Relaxed structures: Bi3SbSe3Te3

In Bi3SbSe3Te3, one Bi atom in 9 (site 2 of 3) was replaced by Hf or Pb. All runs used one cell of 30 atoms, in which the atoms and the lattice relaxed.

Bi3SbSe3Te3 (Cm), relaxed in optPBE-vdW (VASP):
{"group": "Cm", "cell": {"a": 7.483, "b": 4.318, "c": 20.465, "beta": 97.02}, "sites": [["Bi", "2a", 0.1968, 0.5, 0.0905], ["Bi", "2a", 0.2984, 0.5, 0.396], ["Bi", "2a", 0.3011, 0, 0.9025], ["Sb", "2a", 0.2007, 0, 0.602], ["Se", "2a", 0.1066, 0, 0.3206], ["Se", "2a", 0.109, 0.5, 0.8268], ["Se", "2a", 0.4984, 0.5, 0.9952], ["Te", "2a", 0.3932, 0, 0.1791], ["Te", "2a", 0.3958, 0.5, 0.687], ["Te", "2a", 0.5, 0, 0.5003]]}

Bi3SbSe3Te3 (Cm), relaxed in HSE06+D3(BJ) (our DFT code):
{"group": "Cm", "cell": {"a": 7.236, "b": 4.179, "c": 19.462, "beta": 97.15}, "sites": [["Bi", "2a", 0.1998, 0.5, 0.0992], ["Bi", "2a", 0.2019, 0, 0.6058], ["Bi", "2a", 0.3021, 0, 0.9069], ["Sb", "2a", 0.2985, 0.5, 0.3961], ["Se", "2a", 0.002, 0, 0.0052], ["Se", "2a", 0.3929, 0, 0.1781], ["Se", "2a", 0.3948, 0.5, 0.6844], ["Te", "2a", 0.1029, 0, 0.309], ["Te", "2a", 0.1051, 0.5, 0.8155], ["Te", "2a", 0.4999, 0, 0.4998]]}

Hf substituting for Bi (site 2 of 3) in Bi3SbSe3Te3 (Cm), 1 in 9, relaxed in r2SCAN+D3(BJ) (our DFT code):
30
Lattice="6.3137 3.7403 0.008 -0.0001 7.4811 0.0159 0.0003 -2.4524 19.6999" pbc="T T T"
Bi 2.106 1.263 1.759
Bi 0 5.002 1.796
Bi 4.208 5.003 1.767
Te 0 2.509 3.523
Te 4.196 2.527 3.521
Te 2.118 6.267 3.529
Se 0 -0.23 6.467
Se 1.921 3.889 6.516
Se 4.393 7.63 6.524
Hf 0 5.026 7.843
Bi 2.107 1.234 7.892
Bi 4.206 4.975 7.9
Te 4.293 2.474 9.764
Te 0 2.668 9.77
Te 2.021 6.214 9.772
Sb 0 0.07 11.907
Sb 2.108 3.808 11.884
Sb 4.206 7.549 11.892
Te 2.11 1.237 13.536
Te 0 5.014 13.523
Te 4.203 4.977 13.544
Se 0 2.496 16.249
Se 4.204 2.494 16.25
Se 2.11 6.234 16.258
Bi 0 0.011 17.75
Bi 2.105 3.751 17.758
Bi 4.209 7.491 17.766
Se 2.1 1.276 19.567
Se 0 5.019 19.573
Se 4.214 5.017 19.575

Hf substituting for Bi (site 2 of 3) in Bi3SbSe3Te3 (Cm), 1 in 9, relaxed in rVV10 (our DFT code):
30
Lattice="6.4536 3.8082 0.0088 -0.0061 7.627 0.013 0.0094 -2.5078 19.6156" pbc="T T T"
Bi 2.155 1.288 1.787
Bi -0.002 5.103 1.835
Bi 4.302 5.1 1.795
Te 0.002 2.548 3.58
Te 4.289 2.573 3.577
Te 2.17 6.389 3.582
Se 0.002 -0.255 6.356
Se 1.949 3.961 6.397
Se 4.497 7.769 6.407
Hf 6.45 8.921 7.745
Bi 2.156 1.26 7.822
Bi 4.297 5.071 7.829
Te 4.405 2.504 9.703
Te 2.051 6.321 9.707
Te 6.453 6.529 9.714
Sb 2.156 3.86 11.898
Sb 6.456 3.866 11.929
Sb 4.293 7.671 11.905
Te 2.162 1.27 13.579
Te 4.299 5.08 13.587
Te 6.453 8.911 13.572
Se 0.005 2.544 16.096
Se 4.302 2.542 16.099
Se 2.161 6.358 16.105
Bi 0.008 0.011 17.641
Bi 2.157 3.823 17.648
Bi 4.306 7.635 17.654
Se 2.155 1.293 19.473
Se 0.006 5.109 19.479
Se 4.315 5.104 19.48

Hf substituting for Bi (site 2 of 3) in Bi3SbSe3Te3 (Cm), 1 in 9, relaxed in optPBE-vdW (VASP):
30
Lattice="6.4303 3.7989 0.0063 0.0001 7.5979 0.0126 0 -2.4999 20.0075" pbc="T T T"
Bi 2.145 1.284 1.778
Bi 0 5.082 1.813
Bi 4.286 5.083 1.784
Te 0 2.548 3.564
Te 4.274 2.566 3.563
Te 2.157 6.364 3.569
Se 0 -0.253 6.579
Se 1.944 3.952 6.623
Se 4.486 7.751 6.629
Bi 2.146 1.248 8.027
Bi 4.284 5.047 8.034
Hf 0 5.093 7.954
Te 4.382 2.498 9.915
Te 0 2.71 9.92
Te 2.049 6.297 9.921
Sb 0 0.056 12.107
Sb 2.15 3.848 12.083
Sb 4.28 7.647 12.09
Te 0 5.09 13.75
Te 2.15 1.256 13.767
Te 4.28 5.055 13.773
Se 0 2.534 16.487
Se 4.282 2.53 16.488
Se 2.149 6.329 16.494
Bi 0 0.008 18.017
Bi 2.145 3.806 18.023
Bi 4.286 7.605 18.029
Se 2.138 1.289 19.864
Se 0 5.093 19.867
Se 4.292 5.088 19.87

Hf substituting for Bi (site 2 of 3) in Bi3SbSe3Te3 (Cm), 1 in 9, relaxed in r2SCAN+rVV10 (our DFT code):
30
Lattice="6.318 3.7417 0.0078 0.0001 7.4835 0.0156 0 -2.454 19.7001" pbc="T T T"
Bi 2.107 1.262 1.76
Bi 0 5.002 1.8
Bi 4.211 5.003 1.768
Te 0 2.507 3.528
Te 4.198 2.527 3.526
Te 2.12 6.268 3.533
Se 0 -0.231 6.461
Se 1.921 3.892 6.51
Se 4.397 7.634 6.518
Hf 0 5.026 7.841
Bi 2.108 1.236 7.886
Bi 4.21 4.978 7.894
Te 4.295 2.475 9.761
Te 0 2.667 9.767
Te 2.023 6.217 9.768
Sb 0 0.069 11.906
Sb 2.11 3.811 11.883
Sb 4.208 7.553 11.891
Te 2.112 1.238 13.539
Te 0 5.018 13.526
Te 4.206 4.98 13.547
Se 0 2.497 16.248
Se 4.207 2.493 16.249
Se 2.111 6.235 16.257
Bi 0 0.008 17.752
Bi 2.106 3.751 17.76
Bi 4.212 7.492 17.768
Se 2.101 1.275 19.57
Se 0 5.019 19.574
Se 4.217 5.017 19.578

Hf substituting for Bi (site 2 of 3) in Bi3SbSe3Te3 (Cm), 1 in 9, relaxed in HSE06+D3(BJ) (our DFT code):
30
Lattice="6.2458 3.6588 0.0045 0.0001 7.3178 0.009 0 -2.4157 19.041" pbc="T T T"
Bi 2.082 1.219 1.736
Bi 4.164 4.878 1.74
Bi 0 4.88 1.779
Te 0 2.425 3.497
Te 4.145 2.457 3.494
Te 2.1 6.116 3.499
Se 0 -0.21 6.156
Se 1.896 3.786 6.19
Se 4.35 7.445 6.195
Bi 2.084 1.219 7.565
Hf 0 4.916 7.57
Bi 4.162 4.878 7.57
Te 4.247 2.414 9.444
Te 0 2.582 9.439
Te 1.999 6.073 9.448
Sb 0 0.06 11.543
Sb 2.083 3.708 11.532
Sb 4.163 7.367 11.536
Te 2.088 1.222 13.167
Te 0 4.895 13.161
Te 4.158 4.881 13.171
Se 0 2.436 15.606
Se 4.164 2.43 15.607
Se 2.082 6.089 15.611
Bi 0 0.003 17.12
Bi 2.082 3.662 17.127
Bi 4.164 7.32 17.131
Se 2.073 1.233 18.906
Se 0 4.882 18.91
Se 4.173 4.892 18.911

Pb substituting for Bi (site 2 of 3) in Bi3SbSe3Te3 (Cm), 1 in 9, spin-polarized, relaxed in r2SCAN+D3(BJ) (our DFT code):
30
Lattice="6.3288 3.6572 -0.0017 0 7.3143 -0.0034 0 -2.446 20.2585" pbc="T T T"
Bi 2.11 1.214 1.83
Bi 0 4.871 1.805
Bi 4.219 4.871 1.828
Te 4.233 2.428 3.606
Te 0 2.452 3.606
Te 2.095 6.085 3.604
Se 0 0.121 6.468
Se 2.217 3.592 6.467
Se 4.112 7.249 6.465
Bi 2.11 1.217 7.979
Pb 0 4.874 7.962
Bi 4.219 4.874 7.977
Te 0 2.429 10.237
Te 4.209 2.444 10.236
Te 2.119 6.102 10.234
Sb 0 0.007 12.183
Sb 2.113 3.658 12.182
Sb 4.215 7.316 12.18
Te 2.108 1.223 13.907
Te 0 4.88 13.911
Te 4.22 4.881 13.905
Se 0 2.424 16.764
Se 4.22 2.423 16.764
Se 2.109 6.08 16.762
Bi 0 -0.013 18.294
Bi 2.11 3.645 18.292
Bi 4.219 7.302 18.29
Se 2.117 1.202 20.154
Se 0 4.872 20.152
Se 4.212 4.859 20.153

Pb substituting for Bi (site 2 of 3) in Bi3SbSe3Te3 (Cm), 1 in 9, spin-polarized, relaxed in rVV10 (our DFT code):
30
Lattice="6.4753 3.7439 -0.0046 0 7.4878 -0.0091 -0.0001 -2.52 20.0464" pbc="T T T"
Bi 0 4.989 1.84
Bi 2.159 1.244 1.864
Bi 4.316 4.988 1.859
Te 0 2.515 3.662
Te 4.332 2.488 3.661
Te 2.143 6.232 3.657
Se 0 0.088 6.296
Se 2.25 3.674 6.295
Se 4.225 7.418 6.29
Bi 2.158 1.233 7.842
Pb 0 4.977 7.823
Bi 4.317 4.977 7.838
Te 0 2.474 10.102
Te 4.302 2.496 10.099
Te 2.174 6.24 10.094
Sb 0 0.004 12.107
Sb 2.164 3.74 12.106
Sb 4.311 7.484 12.101
Te 2.156 1.249 13.856
Te 0 4.992 13.856
Te 4.32 4.992 13.851
Se 0 2.465 16.497
Se 4.317 2.461 16.496
Se 2.157 6.205 16.491
Bi 0 -0.028 18.067
Bi 2.159 3.718 18.061
Bi 4.316 7.462 18.057
Se 2.167 1.212 19.94
Se 0 4.972 19.933
Se 4.308 4.956 19.936

Pb substituting for Bi (site 2 of 3) in Bi3SbSe3Te3 (Cm), 1 in 9, spin-polarized, relaxed in optPBE-vdW (VASP):
30
Lattice="6.4472 3.7254 -0.0037 0 7.4508 -0.0074 0 -2.5027 20.4923" pbc="T T T"
Bi 0 4.966 1.831
Bi 2.15 1.241 1.855
Bi 4.298 4.966 1.851
Te 2.136 6.203 3.65
Te 0 2.501 3.654
Te 4.312 2.478 3.653
Se 0 0.113 6.525
Se 2.258 3.649 6.523
Se 4.189 7.374 6.519
Pb 0 4.955 8.039
Bi 2.149 1.23 8.061
Bi 4.298 4.955 8.057
Te 0 2.464 10.348
Te 4.286 2.483 10.346
Te 2.161 6.208 10.343
Sb 0 0.001 12.332
Sb 2.154 3.72 12.33
Sb 4.294 7.445 12.326
Te 2.147 1.24 14.084
Te 0 4.965 14.086
Te 4.3 4.966 14.08
Se 0 2.46 16.946
Se 4.299 2.458 16.944
Se 2.148 6.183 16.941
Bi 0 -0.022 18.501
Bi 2.15 3.705 18.497
Bi 4.297 7.43 18.494
Se 2.157 1.215 20.388
Se 4.29 4.941 20.384
Se 0 4.954 20.383

Pb substituting for Bi (site 2 of 3) in Bi3SbSe3Te3 (Cm), 1 in 9, spin-polarized, relaxed in r2SCAN+rVV10 (our DFT code):
30
Lattice="6.3315 3.6587 -0.002 0 7.3175 -0.0039 0 -2.4487 20.2562" pbc="T T T"
Bi 2.111 1.216 1.832
Bi 0 4.875 1.806
Bi 4.221 4.875 1.83
Te 4.235 2.43 3.611
Te 0 2.455 3.611
Te 2.096 6.089 3.609
Se 0 0.118 6.461
Se 2.218 3.591 6.46
Se 4.114 7.25 6.458
Bi 2.111 1.215 7.976
Pb 0 4.874 7.956
Bi 4.221 4.874 7.974
Te 0 2.428 10.233
Te 4.211 2.443 10.231
Te 2.12 6.102 10.229
Sb 0 0.005 12.181
Sb 2.114 3.658 12.18
Sb 4.217 7.317 12.178
Te 2.109 1.222 13.909
Te 0 4.881 13.913
Te 4.222 4.881 13.907
Se 0 2.425 16.76
Se 4.222 2.424 16.76
Se 2.11 6.082 16.758
Bi 0 -0.013 18.293
Bi 2.111 3.647 18.29
Bi 4.221 7.305 18.288
Se 2.118 1.202 20.154
Se 0 4.874 20.151
Se 4.213 4.861 20.152
